Crystal record: K2HgF6 (Fm-3m)

K2HgF6 was modelled from Cs2HgF6 (Fm-3m) by replacing Cs by K.

r2SCAN: meta-GGA DFT (VASP), gave the structure
PBEsol: plane-wave DFT (VASP), relaxed for itself
PET-MAD-S 1.6: machine-learned potential, relaxed for itself

Computing times, on virtual CPUs of a shared Intel Xeon server
Method | k-points | One run
r2SCAN (VASP) | 7×7×7 | 3.9 min on 2 CPUs
PBEsol (VASP) | 7×7×7 | 2.8 min on 1 CPU
PET-MAD-S 1.6 | n/a | under 1 s on 1 CPU
One run is the wall time to compute the 9-atom cell from scratch, at fixed geometry with those k-points, plus any analysis of its bands, orbitals and charges, which differs between methods.

A machine-learned potential finds that this structure, once disturbed, distorts and gains at least 16 meV per atom. Optical values are for the mean permittivity over polarisations, from direct transitions, broadened by 0.1 eV or more, and lack excitons, local fields and phonons. They have a k-mesh of their own (10×10×10), which can leave them a few per cent off.

Method | Formation energy (eV/atom) | Volume per atom (Å³) | Reflectance at 589 nm (%) | Refractive index at 589 nm
r2SCAN | −1.900 | 16.01 | 27.2 | 1.74
PBEsol | −1.758 | 16.30 | 10.1 | 1.21
PET-MAD-S 1.6 | −1.967 | 16.08 | n/a | n/a

It has no band gap in r2SCAN, and the states at the Fermi level are mainly F p and Hg d. Local-orbital LDA in the program SIESTA disagrees on the volume per atom, giving 13.79 Å³. LDA in the program Quantum ESPRESSO disagrees on the volume per atom, giving 14.40 Å³. The hybrid HSE06 in the program VASP has no result, as it failed a test of convergence. The hybrid HSE12s in the program VASP has no result, as it failed a test of convergence.

At 0 K, PET-MAD-S 1.6 finds no imaginary vibration in a supercell of 72 atoms.

The crystal is cubic (Fm-3m). Its primitive cell in POSCAR format:
K2HgF6
1.0
0 4.1607 4.1607
4.1607 0 4.1607
4.1607 4.1607 0
F K Hg
6 2 1
Direct
0.7491 0.2509 0.2509
0.2509 0.7491 0.7491
0.2509 0.7491 0.2509
0.7491 0.2509 0.7491
0.2509 0.2509 0.7491
0.7491 0.7491 0.2509
0.25 0.25 0.25
0.75 0.75 0.75
0 0 0